Relaxed structures from a DFT study of interstitial P in Si3N4 (P63/m)

They can include metastable forms and reference structures, such as a clean host or a free molecule. Learned potentials proposed many of the starting structures, and made any amorphous part.

A periodic cell (N48PSi36, charge +2, net moment 1 μB), relaxed in DD-RSH-CAM:
85
Lattice="3.8028 -6.5866 5.8122 -7.6055 0 5.8122 -3.8028 -6.5866 -5.8122" pbc="T T T"
N -2.781 -8.758 -2.188
N -6.169 -6.385 -2.169
N -2.441 -4.626 -2.181
N -5.186 -8.589 -0.75
Si -6.182 -5.402 -0.757
N -1.018 -10.985 -0.735
Si -3.574 -9.287 -0.748
N -8.994 -6.796 -0.724
N -1.411 -6.797 -0.73
Si -1.603 -5.067 -0.727
N -4.803 -4.397 -0.72
N -1.387 -1.969 -0.737
Si -6.108 -8.253 0.636
Si -0.207 -10.499 0.716
N -7.668 -8.809 0.726
N -2.749 -8.797 0.72
N 0.02 -8.786 0.709
Si -9.044 -7.739 0.724
Si -1.337 -7.742 0.716
N -2.442 -4.606 0.733
Si -4.006 -3.849 0.722
N -3.804 -2.159 0.723
Si -2.205 -1.506 0.712
N -6.007 -6.416 0.805
P -4.296 -6.797 1.46
N -5.062 -8.38 2.091
Si -2.399 -12.036 2.175
Si -5.408 -11.678 2.181
N -3.809 -11.014 2.19
N -1.031 -10.975 2.176
Si -3.475 -9.363 2.177
N -8.996 -6.79 2.169
N -1.413 -6.793 2.17
Si 1.374 -5.433 2.192
Si -9.229 -5.069 2.178
Si -1.584 -5.055 2.18
N -7.647 -4.366 2.172
N -4.855 -4.363 2.172
N -0.001 -4.387 2.183
Si 0.199 -2.675 2.176
Si -7.409 -2.642 2.179
N -1.382 -1.97 2.166
Si -6.29 -5.346 2.261
N -6.204 -11.175 3.631
Si -7.807 -10.503 3.631
Si -0.202 -10.485 3.623
N -7.582 -8.778 3.594
N -2.777 -8.776 3.627
N -0.002 -8.775 3.627
Si 1.586 -8.095 3.629
Si -8.985 -7.738 3.623
Si -1.371 -7.732 3.632
N -6.216 -6.355 3.65
N 1.399 -6.377 3.638
N -2.438 -4.617 3.626
Si -4.012 -3.901 3.643
N -6.595 -2.179 3.635
N -3.806 -2.19 3.637
Si -2.215 -1.528 3.602
Si -5.196 -1.161 3.632
Si -6.031 -8.066 3.667
Si -5.39 -11.66 5.088
N -3.78 -11.002 5.116
Si -3.583 -9.268 5.092
N -5.163 -8.546 5.07
N -1.432 -6.786 5.082
Si -6.242 -5.414 5.119
Si 1.39 -5.43 5.083
Si -1.594 -5.064 5.079
N -7.621 -4.387 5.086
N -4.826 -4.421 5.084
N 0 -4.398 5.09
Si -7.417 -2.671 5.08
N -6.234 -11.211 6.531
N -2.787 -8.764 6.537
Si -6.005 -8.096 6.539
Si -1.395 -7.73 6.533
N -6.205 -6.377 6.547
N 1.424 -6.373 6.537
N -2.412 -4.569 6.544
Si -4.038 -3.955 6.543
N -6.616 -2.174 6.534
N -5.183 -8.539 7.988
N -1.428 -6.8 7.993
N -4.818 -4.425 8

A periodic cell (N48PSi36, charge +1, net moment 2 μB), relaxed in DD-RSH-CAM:
85
Lattice="3.8028 -6.5866 5.8122 -7.6055 0 5.8122 -3.8028 -6.5866 -5.8122" pbc="T T T"
N -2.774 -8.788 -2.181
N -6.198 -6.381 -2.167
N -2.425 -4.621 -2.171
N -1.003 -11.024 -0.725
Si -3.596 -9.263 -0.721
N -5.177 -8.556 -0.724
N -9.017 -6.795 -0.724
N -1.412 -6.8 -0.725
Si -6.217 -5.431 -0.718
Si -1.592 -5.075 -0.724
N -4.817 -4.417 -0.721
N -1.374 -1.964 -0.724
Si -0.207 -10.522 0.745
N -7.611 -8.776 0.743
N -2.789 -8.76 0.728
N -0.018 -8.806 0.719
Si -6.003 -8.1 0.731
Si -1.387 -7.75 0.727
Si -8.999 -7.737 0.732
N -6.195 -6.384 0.732
N -2.43 -4.627 0.726
Si -4.009 -3.918 0.725
N -3.795 -2.206 0.725
Si -2.213 -1.516 0.73
Si -2.413 -12.026 2.189
Si -5.342 -11.635 2.184
N -3.772 -10.964 2.186
N -1.008 -11.019 2.189
Si -3.588 -9.25 2.185
N -5.178 -8.555 2.185
N -9.027 -6.798 2.184
N -1.398 -6.796 2.182
Si 1.24 -5.478 2.184
Si -6.217 -5.439 2.182
Si -9.199 -5.072 2.191
Si -1.618 -5.076 2.179
N -7.602 -4.412 2.188
N -4.818 -4.415 2.179
N -0.031 -4.369 2.182
Si -7.395 -2.712 2.185
Si 0.191 -2.654 2.184
N -1.381 -1.954 2.185
N -6.181 -11.149 3.646
Si -0.21 -10.514 3.641
N -7.61 -8.778 3.623
N -0.018 -8.797 3.639
N -2.795 -8.749 3.642
Si -6.005 -8.102 3.635
Si 1.566 -8.147 3.642
Si -8.998 -7.739 3.635
Si -1.388 -7.746 3.64
N -6.192 -6.383 3.637
N 1.339 -6.404 3.639
N -2.429 -4.632 3.638
Si -4.009 -3.926 3.627
N -6.586 -2.171 3.626
Si -2.213 -1.515 3.642
Si -5.159 -1.164 3.64
Si -7.775 -10.469 3.694
N -3.796 -2.214 3.651
Si -5.371 -11.653 5.105
N -3.791 -10.973 5.104
Si -3.591 -9.255 5.095
N -5.182 -8.555 5.095
N -1.411 -6.795 5.095
Si -6.238 -5.436 5.083
Si 1.377 -5.44 5.094
Si -1.571 -5.071 5.078
N -7.606 -4.389 5.089
N -4.814 -4.43 5.093
N 0.012 -4.393 5.082
Si -7.398 -2.674 5.085
N -6.224 -11.211 6.545
Si -6.041 -8.145 6.538
Si -1.357 -7.748 6.543
N -6.27 -6.401 6.538
N 1.414 -6.38 6.541
N -2.382 -4.563 6.533
Si -3.975 -3.88 6.487
N -6.581 -2.197 6.545
N -2.786 -8.75 6.559
N -5.218 -8.634 7.996
N -1.302 -6.789 7.999
P -3.92 -6.253 7.998
N -4.738 -4.578 7.996

A periodic cell (N48PSi36, net moment 1 μB), relaxed in DD-RSH-CAM:
85
Lattice="3.8028 -6.5866 5.8122 -7.6055 0 5.8122 -3.8028 -6.5866 -5.8122" pbc="T T T"
N -2.774 -8.789 -2.183
N -6.204 -6.384 -2.164
N -2.439 -4.626 -2.165
N -1.009 -11.02 -0.719
Si -3.592 -9.271 -0.72
N -5.162 -8.538 -0.724
N -9.022 -6.782 -0.73
N -1.434 -6.804 -0.721
Si -6.218 -5.435 -0.715
Si -1.596 -5.078 -0.723
N -4.812 -4.431 -0.718
N -1.372 -1.967 -0.728
N -7.618 -8.755 0.735
N -2.793 -8.787 0.738
N -0.018 -8.811 0.719
Si -6.004 -8.1 0.732
Si -1.394 -7.765 0.73
Si -9.005 -7.721 0.728
N -6.196 -6.382 0.736
N -2.421 -4.635 0.729
Si -4.001 -3.931 0.724
N -3.781 -2.225 0.711
Si -2.207 -1.519 0.726
Si -0.22 -10.527 0.755
Si -2.487 -12.025 2.187
N -3.868 -11.003 2.188
N -1.049 -11.02 2.192
Si -3.62 -9.301 2.188
N -5.178 -8.533 2.186
N -9.035 -6.79 2.187
N -1.412 -6.81 2.181
Si 1.312 -5.483 2.175
Si -6.22 -5.436 2.185
Si -9.199 -5.062 2.2
Si -1.592 -5.088 2.172
N -7.601 -4.403 2.198
N -4.812 -4.423 2.177
N -0.001 -4.389 2.177
Si -7.402 -2.693 2.184
Si 0.197 -2.672 2.183
N -1.374 -1.961 2.183
Si -0.227 -10.518 3.636
N -7.615 -8.758 3.632
N -2.8 -8.774 3.637
N -0.024 -8.801 3.64
Si -6.004 -8.102 3.641
Si 1.567 -8.145 3.634
Si -1.401 -7.755 3.64
Si -9.003 -7.735 3.635
N -6.199 -6.379 3.637
N 1.353 -6.407 3.636
N -2.417 -4.643 3.618
Si -3.998 -3.939 3.624
N -6.58 -2.173 3.628
Si -2.206 -1.516 3.642
Si -5.144 -1.173 3.639
N -6.14 -11.016 3.729
Si -7.762 -10.455 3.71
N -3.783 -2.23 3.665
Si -5.366 -11.626 5.122
N -3.778 -10.97 5.132
Si -3.591 -9.253 5.1
N -5.169 -8.527 5.106
N -1.415 -6.8 5.097
Si -6.246 -5.437 5.086
Si 1.383 -5.446 5.086
Si -1.564 -5.065 5.068
N -7.613 -4.388 5.084
N -4.826 -4.422 5.082
N 0.021 -4.398 5.063
Si -7.397 -2.674 5.082
Si -6.037 -8.134 6.547
Si -1.34 -7.763 6.546
N -6.31 -6.402 6.526
N 1.413 -6.385 6.536
N -2.361 -4.471 6.465
Si -3.971 -3.863 6.468
N -6.581 -2.193 6.544
N -6.233 -11.216 6.567
N -2.77 -8.766 6.558
P -3.772 -6.178 7.936
N -5.241 -8.673 7.998
N -1.21 -6.835 7.998
Si -1.724 -5.123 8.015
N -4.713 -4.542 7.993

A periodic cell (N48PSi36, charge -1), relaxed in DD-RSH-CAM:
85
Lattice="3.8028 -6.5866 5.8122 -7.6055 0 5.8122 -3.8028 -6.5866 -5.8122" pbc="T T T"
N -2.788 -8.774 -2.188
N -6.202 -6.382 -2.17
N -2.437 -4.635 -2.17
N -1.01 -11.026 -0.716
Si -3.592 -9.263 -0.724
N -5.158 -8.523 -0.733
N -9.019 -6.775 -0.733
N -1.43 -6.812 -0.724
Si -6.211 -5.441 -0.714
Si -1.597 -5.087 -0.726
N -4.803 -4.439 -0.722
N -1.376 -1.968 -0.733
Si -0.214 -10.527 0.743
N -7.625 -8.767 0.724
N -2.793 -8.784 0.736
N -0.01 -8.808 0.724
Si -6.012 -8.119 0.729
Si -1.39 -7.767 0.73
Si -9.001 -7.726 0.721
N -6.195 -6.392 0.733
N -2.423 -4.635 0.726
Si -4.006 -3.929 0.725
N -3.79 -2.221 0.71
Si -2.214 -1.518 0.721
Si -2.491 -12.02 2.181
N -3.867 -11.005 2.176
N -1.043 -11.021 2.186
Si -3.623 -9.307 2.186
N -5.172 -8.524 2.183
N -9.027 -6.797 2.184
N -1.423 -6.812 2.18
Si -6.22 -5.451 2.187
Si 1.331 -5.472 2.178
Si -9.196 -5.069 2.194
Si -1.59 -5.088 2.172
N -7.599 -4.41 2.198
N -4.809 -4.435 2.179
N -0.005 -4.387 2.168
Si -7.401 -2.693 2.183
Si 0.197 -2.672 2.177
N -1.38 -1.964 2.177
Si -0.223 -10.519 3.631
N -7.621 -8.79 3.638
N -2.795 -8.779 3.636
N -0.022 -8.802 3.641
Si -6.015 -8.139 3.646
Si 1.57 -8.127 3.629
Si -8.991 -7.755 3.631
Si -1.397 -7.751 3.644
N -6.209 -6.398 3.639
N 1.275 -6.405 3.639
N -2.415 -4.634 3.614
Si -4.001 -3.938 3.629
N -6.565 -2.21 3.63
Si -2.209 -1.514 3.637
Si -5.157 -1.168 3.637
N -6.06 -10.9 3.736
Si -7.746 -10.528 3.689
N -3.787 -2.227 3.66
Si -5.355 -11.613 5.107
N -3.762 -10.974 5.139
Si -3.586 -9.257 5.102
N -5.154 -8.513 5.115
N -1.43 -6.791 5.101
Si -6.243 -5.448 5.086
Si 1.377 -5.445 5.08
Si -1.565 -5.046 5.075
N -7.616 -4.395 5.084
N -4.823 -4.439 5.079
N 0.025 -4.388 5.055
Si -7.399 -2.679 5.077
N -2.323 -4.393 6.448
N -6.314 -6.399 6.533
N 1.406 -6.387 6.534
Si -3.969 -3.898 6.482
N -6.591 -2.184 6.536
N -6.226 -11.218 6.562
N -2.757 -8.798 6.556
Si -6.024 -8.121 6.551
Si -1.363 -7.753 6.551
N -5.243 -8.679 8
N -1.221 -6.838 8.002
Si -1.769 -5.117 8.003
N -4.766 -4.475 7.989
P -3.754 -6.166 8.114

A periodic cell (N48PSi36, charge -2, net moment 1 μB), relaxed in DD-RSH-CAM:
85
Lattice="3.8028 -6.5866 5.8122 -7.6055 0 5.8122 -3.8028 -6.5866 -5.8122" pbc="T T T"
N -2.802 -8.757 -2.176
N -6.184 -6.389 -2.167
N -2.429 -4.643 -2.173
N -1.049 -11.008 -0.704
Si -3.589 -9.269 -0.724
N -5.158 -8.534 -0.732
N -9.012 -6.764 -0.745
N -1.421 -6.821 -0.733
Si -6.195 -5.441 -0.715
Si -1.583 -5.097 -0.727
N -4.785 -4.445 -0.723
N -1.383 -1.982 -0.735
Si -0.223 -10.529 0.725
N -2.796 -8.781 0.738
N -0.012 -8.811 0.73
N -7.602 -8.725 0.662
Si -6.003 -8.099 0.719
Si -1.389 -7.769 0.726
Si -9 -7.72 0.711
N -6.173 -6.376 0.734
N -2.405 -4.643 0.728
Si -3.984 -3.936 0.724
N -3.783 -2.225 0.708
Si -2.197 -1.53 0.733
Si -2.484 -12.027 2.183
N -3.86 -11.008 2.17
N -1.035 -11.032 2.185
Si -3.623 -9.307 2.185
N -5.172 -8.528 2.17
N -9.012 -6.804 2.184
N -1.44 -6.824 2.176
Si -6.217 -5.444 2.19
Si -9.188 -5.077 2.19
Si -1.544 -5.093 2.177
N -7.597 -4.397 2.193
N -4.802 -4.432 2.17
N 0.038 -4.438 2.17
Si -7.406 -2.67 2.187
Si 0.252 -2.732 2.171
N -1.353 -1.996 2.177
Si -7.777 -10.67 3.605
Si -0.214 -10.529 3.624
N -7.612 -8.839 3.647
N -2.792 -8.78 3.634
N -0.027 -8.817 3.641
Si -6.034 -8.17 3.64
Si 1.55 -8.115 3.643
Si -8.967 -7.794 3.627
Si -1.389 -7.749 3.64
N -6.203 -6.408 3.628
N -2.412 -4.637 3.612
Si -3.994 -3.932 3.619
N -6.548 -2.222 3.631
N -3.782 -2.218 3.634
Si -2.193 -1.528 3.625
Si -5.153 -1.158 3.625
N -6.016 -10.891 3.727
N 1.167 -6.421 3.682
Si -5.34 -11.602 5.103
N -3.74 -10.971 5.148
Si -3.584 -9.252 5.099
N -5.153 -8.525 5.11
N -1.449 -6.8 5.105
Si 1.354 -5.451 5.092
Si -6.233 -5.449 5.077
Si -1.589 -5.056 5.083
N -7.609 -4.395 5.073
N -4.822 -4.422 5.057
N -0.003 -4.39 5.09
Si -7.398 -2.677 5.073
Si -6.033 -8.119 6.54
N -6.295 -6.408 6.5
N 1.408 -6.399 6.548
N -2.398 -4.485 6.48
Si -4.021 -3.848 6.495
N -6.611 -2.139 6.513
N -6.223 -11.218 6.557
N -2.767 -8.771 6.559
Si -1.351 -7.753 6.554
N -4.991 -4.077 7.897
N -5.248 -8.656 8.002
N -1.2 -6.816 7.99
Si -6.091 -5.495 7.993
Si -1.764 -5.117 8.019
P -3.89 -6.173 8.432

A periodic cell (N48PSi36, charge -3), relaxed in DD-RSH-CAM:
85
Lattice="3.8028 -6.5866 5.8122 -7.6055 0 5.8122 -3.8028 -6.5866 -5.8122" pbc="T T T"
N -2.788 -8.803 -2.16
Si -6.015 -8.058 -2.158
Si -1.414 -7.718 -2.161
N -7.072 -6.6 -2.159
P -4.509 -6.366 -2.154
N -2.34 -4.416 -2.162
Si -6.151 -5.524 -0.839
N -1 -10.959 -0.716
Si -3.627 -9.27 -0.701
N -5.26 -8.726 -0.659
N -1.413 -6.746 -0.724
Si -1.592 -5.002 -0.722
N -1.359 -1.945 -0.71
N -9.151 -6.764 -0.631
N -4.93 -4.143 -0.638
Si -0.216 -10.408 0.741
N -2.806 -8.713 0.722
N 0.022 -8.701 0.685
Si -6.031 -8.122 0.747
Si -1.391 -7.709 0.723
N -6.183 -6.396 0.731
N -2.452 -4.603 0.731
N -7.644 -8.761 0.77
Si -9.031 -7.713 0.769
Si -4.036 -3.831 0.755
N -3.805 -2.123 0.781
Si -2.202 -1.507 0.754
N -1.117 -10.719 2.126
Si -5.369 -11.636 2.193
N -3.772 -10.983 2.195
Si -3.571 -9.283 2.192
N -5.18 -8.568 2.206
N -1.417 -6.781 2.18
N -9.037 -6.748 2.22
Si -6.218 -5.426 2.156
Si 1.398 -5.426 2.214
Si -1.605 -5.056 2.184
Si -9.188 -4.997 2.21
N -7.581 -4.362 2.194
N -4.809 -4.429 2.197
N 0.004 -4.415 2.203
Si 0.174 -2.696 2.195
Si -7.347 -2.625 2.235
N -1.447 -2.136 2.158
Si -2.337 -12.097 2.333
Si -7.799 -10.475 3.649
N -7.616 -8.751 3.644
N -2.804 -8.72 3.644
N 0.006 -8.744 3.643
Si -1.381 -7.735 3.641
N -6.192 -6.363 3.643
N -2.433 -4.673 3.648
N -6.213 -11.166 3.656
Si -0.257 -10.508 3.653
Si -6.007 -8.094 3.65
Si 1.594 -8.104 3.654
N 1.442 -6.363 3.668
Si -4.014 -3.952 3.654
N -3.783 -2.301 3.67
N -6.517 -2.126 3.659
Si -4.898 -0.983 3.659
Si -5.38 -11.632 5.127
N -3.78 -10.992 5.102
Si -3.562 -9.295 5.105
N -5.159 -8.543 5.1
N -1.42 -6.78 5.092
Si -6.229 -5.415 5.102
Si 1.417 -5.423 5.142
Si -1.584 -5.056 5.105
N -7.59 -4.36 5.115
N -4.808 -4.444 5.119
N 0.019 -4.405 5.111
Si -7.358 -2.624 5.073
N -6.229 -11.128 6.573
N -2.801 -8.739 6.556
Si -5.983 -8.077 6.551
Si -1.413 -7.713 6.554
N -6.179 -6.356 6.561
N 1.468 -6.369 6.576
N -2.426 -4.594 6.555
Si -4.009 -3.894 6.554
N -6.599 -2.185 6.582
N -5.155 -8.516 8.008
N -1.541 -6.763 7.955
N -4.808 -4.402 8.012

A periodic cell (N48PSi36, net moment 1 μB), relaxed in HSE06:
85
Lattice="3.8028 -6.5866 5.8122 -7.6055 0 5.8122 -3.8028 -6.5866 -5.8122" pbc="T T T"
N -2.769 -8.782 -2.193
N -6.203 -6.384 -2.173
N -2.442 -4.624 -2.176
N -1.021 -11.018 -0.729
Si -3.587 -9.264 -0.73
N -5.154 -8.529 -0.734
N -9.018 -6.778 -0.74
N -1.428 -6.798 -0.725
Si -6.222 -5.438 -0.723
Si -1.597 -5.072 -0.733
N -4.817 -4.429 -0.724
N -1.364 -1.968 -0.74
Si -0.227 -10.526 0.741
N -7.62 -8.751 0.73
N -2.79 -8.782 0.73
N -0.022 -8.808 0.711
Si -6.002 -8.106 0.724
Si -1.395 -7.758 0.726
Si -9.001 -7.715 0.719
N -6.2 -6.385 0.728
N -2.423 -4.629 0.718
Si -4.007 -3.93 0.72
N -3.778 -2.225 0.699
Si -2.202 -1.521 0.716
Si -2.492 -12.028 2.178
N -3.87 -11.001 2.175
N -1.054 -11.017 2.181
Si -3.615 -9.299 2.18
N -5.173 -8.532 2.179
N -9.033 -6.782 2.178
N -1.409 -6.802 2.174
Si 1.309 -5.487 2.18
Si -6.223 -5.439 2.177
Si -9.203 -5.054 2.186
Si -1.593 -5.08 2.163
N -7.602 -4.403 2.188
N -4.817 -4.425 2.172
N 0.001 -4.385 2.163
Si -7.397 -2.692 2.178
Si 0.206 -2.668 2.172
N -1.368 -1.963 2.173
Si -0.234 -10.518 3.627
N -7.616 -8.753 3.622
N -2.796 -8.773 3.63
N -0.024 -8.803 3.632
Si -6.002 -8.104 3.631
Si 1.568 -8.145 3.625
Si -9.001 -7.725 3.628
Si -1.396 -7.747 3.633
N -6.199 -6.382 3.632
N 1.311 -6.412 3.639
N -2.419 -4.634 3.606
Si -4.003 -3.936 3.617
N -6.564 -2.18 3.619
Si -2.2 -1.516 3.632
Si -5.133 -1.168 3.629
N -6.159 -11.038 3.706
Si -7.774 -10.447 3.704
N -3.776 -2.229 3.658
Si -5.371 -11.626 5.107
N -3.781 -10.969 5.119
Si -3.587 -9.252 5.095
N -5.171 -8.539 5.093
N -1.421 -6.789 5.09
Si -6.24 -5.443 5.082
Si 1.37 -5.448 5.08
Si -1.566 -5.05 5.056
N -7.609 -4.391 5.079
N -4.823 -4.429 5.078
N 0.02 -4.389 5.051
Si -7.386 -2.675 5.071
N -2.343 -4.428 6.445
Si -6.035 -8.147 6.539
Si -1.335 -7.756 6.536
N -6.27 -6.408 6.529
N 1.411 -6.388 6.528
Si -3.966 -3.861 6.462
N -6.575 -2.19 6.534
N -6.241 -11.215 6.552
N -2.77 -8.753 6.552
N -5.241 -8.682 7.99
N -1.196 -6.832 7.989
P -3.768 -6.179 8.025
Si -1.73 -5.124 7.977
N -4.718 -4.543 7.99

A periodic cell (N48PSi36, net moment 1 μB), relaxed in DD-RSH-CAM:
85
Lattice="3.8028 -6.5866 5.8122 -7.6055 0 5.8122 -3.8028 -6.5866 -5.8122" pbc="T T T"
N -2.775 -8.782 -2.192
N -6.202 -6.379 -2.173
N -2.436 -4.628 -2.176
N -1.016 -11.014 -0.728
Si -3.594 -9.264 -0.73
N -5.16 -8.527 -0.734
N -9.018 -6.784 -0.739
N -1.428 -6.804 -0.725
Si -6.218 -5.432 -0.723
Si -1.594 -5.078 -0.733
N -4.811 -4.428 -0.725
N -1.369 -1.965 -0.74
Si -0.22 -10.526 0.741
N -7.619 -8.752 0.729
N -2.796 -8.783 0.729
N -0.022 -8.808 0.712
Si -6.005 -8.099 0.724
Si -1.397 -7.763 0.726
Si -9.004 -7.721 0.719
N -6.198 -6.379 0.728
N -2.42 -4.634 0.718
Si -4.001 -3.93 0.719
N -3.778 -2.225 0.7
Si -2.206 -1.515 0.716
Si -2.485 -12.023 2.178
N -3.867 -11 2.175
N -1.046 -11.014 2.182
Si -3.622 -9.298 2.18
N -5.179 -8.531 2.178
N -9.033 -6.789 2.179
N -1.41 -6.807 2.174
Si 1.309 -5.482 2.179
Si -6.219 -5.433 2.177
Si -9.199 -5.061 2.186
Si -1.592 -5.086 2.164
N -7.603 -4.404 2.188
N -4.811 -4.423 2.171
N -0.001 -4.385 2.163
Si -7.403 -2.693 2.178
Si 0.199 -2.668 2.172
N -1.373 -1.959 2.173
Si -0.225 -10.517 3.628
N -7.617 -8.754 3.623
N -2.802 -8.775 3.631
N -0.023 -8.802 3.632
Si -6.005 -8.099 3.631
Si 1.566 -8.138 3.625
Si -1.399 -7.753 3.633
Si -9.004 -7.731 3.628
N -6.198 -6.377 3.631
N 1.316 -6.405 3.638
N -2.416 -4.638 3.606
Si -3.997 -3.935 3.616
N -6.571 -2.182 3.62
Si -2.204 -1.51 3.632
Si -5.138 -1.173 3.629
N -6.156 -11.042 3.71
Si -7.766 -10.447 3.707
N -3.777 -2.228 3.657
Si -5.368 -11.632 5.109
N -3.781 -10.969 5.119
Si -3.593 -9.253 5.095
N -5.175 -8.536 5.093
N -1.42 -6.795 5.088
Si -6.236 -5.437 5.081
Si 1.373 -5.442 5.08
Si -1.564 -5.056 5.056
N -7.609 -4.392 5.079
N -4.819 -4.425 5.076
N 0.019 -4.389 5.052
Si -7.393 -2.675 5.071
N -2.341 -4.438 6.444
Si -6.037 -8.141 6.539
Si -1.339 -7.761 6.535
N -6.269 -6.402 6.529
N 1.412 -6.382 6.528
Si -3.96 -3.862 6.459
N -6.582 -2.191 6.534
N -6.236 -11.218 6.554
N -2.775 -8.757 6.552
N -5.244 -8.676 7.989
N -1.205 -6.839 7.988
P -3.767 -6.168 8.02
Si -1.726 -5.126 7.98
N -4.712 -4.544 7.99

A periodic cell (N48PSi36, charge -2, atomic moments summing to 0.6 μB), relaxed in r2SCAN:
85
Lattice="3.8028 -6.5866 5.8122 -7.6055 0 5.8122 -3.8028 -6.5866 -5.8122" pbc="T T T"
P -4.193 -6.461 -2.615
N -2.728 -8.876 -2.19
Si -5.884 -8.016 -2.185
N -2.298 -4.437 -2.178
Si -4.057 -4.096 -2.211
N -6.587 -6.361 -2.083
N -1.005 -11.001 -0.744
Si -3.588 -9.286 -0.728
N -5.203 -8.663 -0.692
N -9.064 -6.79 -0.699
N -1.391 -6.776 -0.748
Si -6.291 -5.408 -0.681
Si -1.567 -5.042 -0.741
N -4.928 -4.319 -0.671
N -1.356 -1.984 -0.735
Si -0.233 -10.423 0.709
N -7.605 -8.786 0.738
N -2.798 -8.719 0.7
N 0.026 -8.721 0.661
Si -6 -8.128 0.732
Si -8.985 -7.74 0.741
Si -1.384 -7.724 0.711
N -2.447 -4.656 0.706
Si -4.027 -3.906 0.726
N -3.807 -2.199 0.721
Si -2.207 -1.558 0.72
N -6.185 -6.392 0.753
N -1.191 -10.644 2.084
N -1.462 -2.21 2.129
Si -2.247 -12.074 2.213
Si -5.341 -11.658 2.185
N -3.754 -11.014 2.163
Si -3.543 -9.311 2.17
N -5.154 -8.581 2.182
N -8.951 -6.775 2.183
N -1.397 -6.806 2.179
Si 1.406 -5.456 2.19
Si -6.196 -5.429 2.192
Si -1.593 -5.076 2.171
Si -9.178 -5.036 2.188
N -7.572 -4.383 2.178
N -4.798 -4.407 2.2
N 0.017 -4.437 2.171
Si -7.373 -2.661 2.188
Si 0.199 -2.719 2.171
N -6.221 -11.201 3.629
Si -7.807 -10.497 3.622
N -0.005 -8.853 3.644
N -7.596 -8.778 3.617
N -2.804 -8.74 3.641
Si 1.568 -8.172 3.63
Si -5.996 -8.11 3.62
Si -1.354 -7.788 3.628
Si -8.994 -7.747 3.624
N -6.167 -6.38 3.641
N 1.431 -6.419 3.629
N -2.42 -4.659 3.636
Si -3.97 -3.882 3.635
N -6.547 -2.168 3.637
N -3.738 -2.184 3.642
Si -5.11 -1.144 3.643
Si -5.427 -11.649 5.105
Si -3.589 -9.245 5.093
N -5.168 -8.537 5.078
N -1.397 -6.808 5.075
Si 1.4 -5.464 5.089
Si -6.19 -5.423 5.088
Si -1.575 -5.085 5.087
N -7.569 -4.388 5.105
N -4.791 -4.404 5.083
N 0.02 -4.419 5.082
Si -7.374 -2.666 5.081
N -3.855 -10.943 5.153
N -2.79 -8.731 6.545
Si -5.989 -8.089 6.527
Si -1.371 -7.738 6.537
N -6.149 -6.37 6.534
N 1.404 -6.417 6.52
N -2.412 -4.638 6.546
Si -3.988 -3.919 6.539
N -6.259 -11.181 6.562
N -6.578 -2.187 6.551
N -5.162 -8.553 7.979
N -1.424 -6.8 7.99
N -4.803 -4.427 7.985
